Relaxed structures: Cd2HgZn3Se6

One point defect at a time was put into Cd2HgZn3Se6: Se vacancy (next to 2 Cd and 2 Zn); Hg-on-Cd antisite (site 1 of 2). The perfect cell has 36 atoms. Its lattice was held, and the atoms relaxed.

Cd2HgZn3Se6 (Cm), relaxed in HSE06:
{"group": "Cm", "cell": {"a": 15.506, "b": 4.174, "c": 10.023, "beta": 105.43}, "sites": [["Cd", "2a", 0.2225, 0.5, 0.9417], ["Cd", "2a", 0.4462, 0, 0.884], ["Hg", "2a", 0.1112, 0, 0.233], ["Se", "2a", 0.0041, 0.5, 0.1575], ["Se", "2a", 0.0691, 0.5, 0.745], ["Se", "2a", 0.1866, 0, 0.502], ["Se", "2a", 0.2424, 0, 0.1086], ["Se", "2a", 0.3443, 0.5, 0.8027], ["Se", "2a", 0.4031, 0.5, 0.4316], ["Zn", "2a", 0.0549, 0, 0.6042], ["Zn", "2a", 0.2795, 0.5, 0.5513], ["Zn", "2a", 0.3879, 0, 0.2868]]}

Cd2HgZn3Se6 (Cm), relaxed in PBEsol:
{"group": "Cm", "cell": {"a": 15.346, "b": 4.125, "c": 9.926, "beta": 105.48}, "sites": [["Cd", "2a", 0.2225, 0.5, 0.9414], ["Cd", "2a", 0.4466, 0, 0.8841], ["Hg", "2a", 0.1111, 0, 0.2335], ["Se", "2a", 0.0028, 0.5, 0.1575], ["Se", "2a", 0.069, 0.5, 0.744], ["Se", "2a", 0.1871, 0, 0.5034], ["Se", "2a", 0.2428, 0, 0.1092], ["Se", "2a", 0.3441, 0.5, 0.8017], ["Se", "2a", 0.4032, 0.5, 0.4317], ["Zn", "2a", 0.055, 0, 0.6038], ["Zn", "2a", 0.2797, 0.5, 0.5505], ["Zn", "2a", 0.3876, 0, 0.2875]]}

A neutral Se vacancy (next to 2 Cd and 2 Zn) in Cd2HgZn3Se6 (Cm), 36-atom cell, relaxed in HSE06:
35
Lattice="-7.7529 -6.2616 0.0109 -7.7529 6.2616 0.0109 2.6527 0 -9.6661" pbc="T T T"
Cd -1.103 2.114 -9.152
Cd -8.856 -0.027 -9.142
Cd -0.309 -2.087 -8.785
Cd -4.406 -4.141 -8.545
Cd -4.406 -0.034 -8.545
Cd -5.311 4.174 -8.375
Se -2.916 -2.087 -7.834
Se -11.138 -0.171 -7.805
Se -3.385 2.258 -7.816
Se -6.826 -4.099 -7.322
Se -6.826 -0.075 -7.322
Zn -6.993 -2.087 -5.877
Zn 0.736 0.47 -5.617
Zn -7.017 1.618 -5.606
Zn -2.821 -2.087 -5.413
Zn -10.618 -0.017 -5.431
Zn -2.865 2.105 -5.442
Se -9.3 -2.087 -4.864
Se -1.539 0.045 -4.854
Se -9.292 2.043 -4.844
Se -5.05 -2.087 -4.223
Se -12.84 0.022 -4.175
Se -5.087 2.065 -4.186
Zn -5.344 4.174 -2.787
Zn -5.208 -4.129 -2.732
Zn -5.208 -0.046 -2.732
Hg -8.859 -2.087 -2.245
Hg -1.145 -0.001 -2.172
Hg -8.897 2.088 -2.161
Se -7.378 -4.162 -1.529
Se -7.378 -0.013 -1.529
Se -7.422 4.174 -1.509
Se -11.255 -2.087 -1.112
Se -3.485 -0.052 -0.98
Se -11.238 2.139 -0.969

A neutral Se vacancy (next to 2 Cd and 2 Zn) in Cd2HgZn3Se6 (Cm), 36-atom cell, relaxed in PBEsol:
35
Lattice="-7.6732 -6.1872 0.015 -7.6732 6.1872 0.015 2.6307 0 -9.5709" pbc="T T T"
Cd -1.095 2.086 -9.063
Cd -8.768 -0.023 -9.048
Cd -0.305 -2.062 -8.672
Cd -4.352 -4.096 -8.457
Cd -4.352 -0.029 -8.457
Cd -5.277 4.125 -8.26
Se -2.871 -2.062 -7.752
Se -11.028 -0.19 -7.714
Se -3.355 2.252 -7.729
Se -6.752 -4.048 -7.257
Se -6.752 -0.077 -7.257
Zn -6.917 -2.062 -5.815
Zn 0.739 0.45 -5.579
Zn -6.934 1.612 -5.564
Zn -2.797 -2.062 -5.351
Zn -10.503 -0.014 -5.365
Zn -2.83 2.076 -5.38
Se -9.199 -2.062 -4.823
Se -1.521 0.038 -4.814
Se -9.194 2.024 -4.799
Se -4.998 -2.062 -4.183
Se -12.698 0.017 -4.126
Se -5.025 2.045 -4.141
Zn -5.291 4.125 -2.757
Zn -5.152 -4.084 -2.716
Zn -5.152 -0.041 -2.716
Hg -8.757 -2.062 -2.222
Hg -1.137 -0.008 -2.153
Hg -8.81 2.071 -2.138
Se -7.285 -4.121 -1.51
Se -7.285 -0.004 -1.51
Se -7.326 4.125 -1.447
Se -11.14 -2.062 -1.103
Se -3.462 -0.073 -0.961
Se -11.136 2.135 -0.946

A neutral Se vacancy (next to 2 Cd and 2 Zn) in Cd2HgZn3Se6 (Cm), 36-atom cell, relaxed in r2SCAN:
35
Lattice="-7.7293 -6.2267 0.0145 -7.7293 6.2267 0.0145 2.6492 0 -9.6472" pbc="T T T"
Cd -8.834 -0.023 -9.119
Cd -1.105 2.099 -9.133
Cd -0.299 -2.076 -8.736
Cd -4.392 -4.116 -8.53
Cd -4.392 -0.035 -8.53
Cd -5.31 4.151 -8.326
Se -2.897 -2.076 -7.808
Se -11.106 -0.177 -7.772
Se -3.376 2.252 -7.786
Se -6.805 -4.079 -7.302
Se -6.805 -0.072 -7.302
Zn -6.971 -2.076 -5.863
Zn 0.739 0.469 -5.602
Zn -6.99 1.607 -5.588
Zn -2.812 -2.076 -5.399
Zn -10.58 -0.014 -5.414
Zn -2.851 2.09 -5.428
Se -9.269 -2.076 -4.865
Se -1.528 0.041 -4.855
Se -9.257 2.034 -4.841
Se -5.032 -2.076 -4.222
Se -12.794 0.02 -4.166
Se -5.065 2.056 -4.181
Zn -5.323 4.151 -2.787
Zn -5.188 -4.106 -2.739
Zn -5.188 -0.045 -2.739
Hg -8.828 -2.076 -2.241
Hg -1.148 -0.014 -2.161
Hg -8.877 2.09 -2.146
Se -7.333 -4.145 -1.529
Se -7.333 -0.007 -1.529
Se -7.365 4.151 -1.478
Se -11.226 -2.076 -1.115
Se -3.492 -0.067 -0.979
Se -11.222 2.143 -0.964

A neutral Hg-on-Cd antisite (site 1 of 2) in Cd2HgZn3Se6 (Cm), 36-atom cell, relaxed in HSE06:
36
Lattice="-7.7529 -6.2616 0.0109 -7.7529 6.2616 0.0109 2.6527 0 -9.6661" pbc="T T T"
Hg -0.954 -2.087 -9.092
Cd -8.705 0.001 -9.085
Cd -0.952 2.086 -9.096
Cd -4.576 -4.179 -8.537
Cd -4.576 0.005 -8.537
Cd -4.573 4.174 -8.541
Se -3.209 2.088 -7.752
Se -3.226 -2.087 -7.743
Se -10.962 -0.001 -7.741
Se -6.849 -4.175 -7.188
Se -6.849 0 -7.188
Se -6.838 4.174 -7.179
Zn -7.003 -2.087 -5.828
Zn 0.749 0.003 -5.837
Zn -7.004 2.085 -5.826
Zn -2.871 -2.087 -5.317
Zn -10.625 -0.001 -5.312
Zn -2.873 2.088 -5.323
Se -1.564 0.001 -4.85
Se -9.316 -2.087 -4.837
Se -9.316 2.087 -4.84
Se -5.107 -2.087 -4.162
Se -12.858 0 -4.151
Se -5.106 2.087 -4.162
Zn -5.254 -4.172 -2.763
Zn -5.254 -0.002 -2.763
Zn -5.252 4.174 -2.764
Hg -1.099 0.001 -2.254
Hg -8.86 -2.087 -2.239
Hg -8.852 2.086 -2.243
Se -7.397 -4.173 -1.511
Se -7.397 -0.002 -1.511
Se -7.397 4.174 -1.515
Se -3.465 0.007 -1.052
Se -11.223 -2.087 -1.033
Se -11.218 2.08 -1.041

A neutral Hg-on-Cd antisite (site 1 of 2) in Cd2HgZn3Se6 (Cm), 36-atom cell, relaxed in PBEsol:
36
Lattice="-7.6732 -6.1872 0.015 -7.6732 6.1872 0.015 2.6307 0 -9.5709" pbc="T T T"
Hg -0.944 -2.062 -8.994
Cd -8.613 0.001 -8.986
Cd -0.94 2.062 -9.001
Cd -4.534 -4.131 -8.45
Cd -4.534 0.006 -8.45
Cd -4.526 4.125 -8.456
Se -3.196 -2.062 -7.65
Se -3.172 2.063 -7.663
Se -10.846 -0.001 -7.648
Se -6.779 -4.126 -7.102
Se -6.779 0.001 -7.102
Se -6.762 4.125 -7.091
Zn -6.929 -2.062 -5.762
Zn 0.744 0.002 -5.775
Zn -6.929 2.06 -5.76
Zn -2.845 -2.062 -5.253
Zn -2.845 2.063 -5.261
Zn -10.518 -0.001 -5.246
Se -9.221 -2.062 -4.798
Se -1.549 0 -4.816
Se -9.222 2.062 -4.801
Se -5.055 -2.062 -4.118
Se -12.724 0 -4.104
Se -5.051 2.062 -4.119
Zn -5.191 -4.124 -2.74
Zn -5.191 -0.001 -2.74
Zn -5.19 4.125 -2.74
Hg -8.766 -2.062 -2.216
Hg -1.083 0.003 -2.237
Hg -8.757 2.06 -2.222
Se -7.299 -4.122 -1.492
Se -7.299 -0.003 -1.492
Se -7.301 4.125 -1.497
Se -11.111 -2.062 -1.022
Se -3.431 0.01 -1.047
Se -11.104 2.052 -1.032

A neutral Hg-on-Cd antisite (site 1 of 2) in Cd2HgZn3Se6 (Cm), 36-atom cell, relaxed in r2SCAN:
36
Lattice="-7.7293 -6.2267 0.0145 -7.7293 6.2267 0.0145 2.6492 0 -9.6472" pbc="T T T"
Hg -0.952 -2.076 -9.062
Cd -8.677 0.002 -9.055
Cd -0.947 2.073 -9.07
Cd -4.567 -4.158 -8.521
Cd -4.567 0.007 -8.521
Cd -4.563 4.151 -8.526
Se -3.222 -2.076 -7.707
Se -10.926 -0.001 -7.707
Se -3.196 2.077 -7.721
Se -6.827 -4.152 -7.156
Se -6.827 0.001 -7.156
Se -6.811 4.151 -7.142
Zn -6.981 -2.076 -5.806
Zn 0.748 0.003 -5.817
Zn -6.981 2.073 -5.803
Zn -2.863 -2.076 -5.299
Zn -10.593 -0.001 -5.293
Zn -2.864 2.076 -5.308
Se -1.559 0.001 -4.854
Se -9.288 -2.076 -4.836
Se -9.288 2.075 -4.839
Se -5.089 -2.076 -4.154
Se -5.085 2.075 -4.155
Se -12.815 0 -4.14
Zn -5.23 -4.149 -2.766
Zn -5.23 -0.002 -2.766
Zn -5.227 4.151 -2.765
Hg -1.096 0.002 -2.253
Hg -8.836 -2.076 -2.234
Hg -8.825 2.074 -2.239
Se -7.348 -4.148 -1.508
Se -7.348 -0.003 -1.508
Se -7.349 4.151 -1.512
Se -3.462 0.01 -1.059
Se -11.198 -2.076 -1.032
Se -11.192 2.065 -1.045
